Monoclinic Hf2W2NbN5 from first principles

This crystal was derived from Hf2Ti2NbN5 (Cm; itself made from TiN by substitution) by replacing Ti by W.

How was it computed?
PBEsol: plane-wave DFT (VASP), gave the structure
PET-OMat-S: machine-learned potential, relaxed for itself

Computing times, on virtual CPUs of a shared server
Method | k-points | One run
PBEsol (VASP) | 9×9×7 | 2.7 min on 6 CPUs
r2SCAN (VASP) | 9×9×7 | 5.9 min on 8 CPUs
PET-OMat-S | n/a | under 1 s on 1 CPU
One run is the wall time to compute the 10-atom cell from scratch, at fixed geometry with those k-points, plus any analysis of its bands, orbitals and charges, which differs between methods.

A machine-learned potential finds that this structure, once disturbed, distorts and gains at least 24 meV per atom. The density of states is a broadened average over interpolated bands, and can be 20% or more from the value at the Fermi level itself.

Where are the atoms?
data_Hf2W2NbN5
_symmetry_space_group_name_H-M 'Cm'
_symmetry_Int_Tables_number 8
_cell_length_a 9.843
_cell_length_b 4.354
_cell_length_c 6.985
_cell_angle_alpha 90
_cell_angle_beta 134.52
_cell_angle_gamma 90
loop_
_atom_site_label
_atom_site_fract_x
_atom_site_fract_y
_atom_site_fract_z
N1 0.8921 0 0.5791
N2 0.7165 0 0.8039
N3 0.4823 0 0.9924
N4 0.3152 0 0.2271
N5 0.091 0 0.3888
W1 0.0149 0 0.9978
W2 0.7785 0 0.1715
Nb1 0.1917 0 0.8208
Hf1 0.6031 0 0.3931
Hf2 0.4148 0 0.6254

What is known of its stability?
At 0 K, PET-OMat-S finds it unstable, with imaginary vibration at the zone centre (down to 104i cm⁻¹).

What does the calculation predict?
Method | Formation energy (eV/atom) | Volume per atom (Å³) | Density of states at E_F (states/eV per atom)
PBEsol | −1.091 | 10.67 | 0.30
PET-OMat-S | −0.922 | 11.06 | n/a

It has no band gap in PBEsol. Local-orbital LDA in the program SIESTA disagrees on the formation energy, giving −1.540 eV/atom.